Relaxed structures: MnFe2Ga3

In MnFe2Ga3, every Ga atom was replaced by Al, Zn, In or Pb. Each began in the structure of MnFe2Ga3, and the atoms and the lattice relaxed within its symmetry.

MnFe2Ga3 (Cmmm), spin-polarized, relaxed in PBEsol (GPAW):
{"group": "Cmmm", "cell": {"a": 3.722, "b": 11.173, "c": 3.628}, "sites": [["Fe", "4i", 0, 0.3307, 0], ["Ga", "2c", 0, 0.5, 0.5], ["Ga", "4j", 0, 0.1672, 0.5], ["Mn", "2a", 0, 0, 0]]}

MnFe2Al3 (Cmmm), spin-polarized, relaxed in PBEsol (GPAW):
{"group": "Cmmm", "cell": {"a": 4.029, "b": 12.176, "c": 2.928}, "sites": [["Al", "2c", 0, 0.5, 0.5], ["Al", "4j", 0, 0.1739, 0.5], ["Fe", "4i", 0, 0.3389, 0], ["Mn", "2a", 0, 0, 0]]}

MnFe2In3 (Cmmm), spin-polarized, unstable to distortion according to a learned potential, relaxed in PBEsol (GPAW):
{"group": "Cmmm", "cell": {"a": 4.078, "b": 12.206, "c": 3.86}, "sites": [["Fe", "4i", 0, 0.3293, 0], ["In", "2c", 0, 0.5, 0.5], ["In", "4j", 0, 0.1671, 0.5], ["Mn", "2a", 0, 0, 0]]}

MnFe2Pb3 (Cmmm), spin-polarized, unstable to distortion according to a learned potential, relaxed in PBEsol (GPAW):
{"group": "Cmmm", "cell": {"a": 4.219, "b": 16.352, "c": 3.445}, "sites": [["Fe", "4i", 0, 0.2923, 0], ["Mn", "2a", 0, 0, 0], ["Pb", "2c", 0, 0.5, 0.5], ["Pb", "4j", 0, 0.1573, 0.5]]}

MnFe2Al3 (Cmmm), held on the lattice of MnFe2Ga3, spin-polarized, relaxed in PBEsol (GPAW):
{"group": "Cmmm", "cell": {"a": 3.722, "b": 11.173, "c": 3.628}, "sites": [["Al", "2c", 0, 0.5, 0.5], ["Al", "4j", 0, 0.1676, 0.5], ["Fe", "4i", 0, 0.3314, 0], ["Mn", "2a", 0, 0, 0]]}
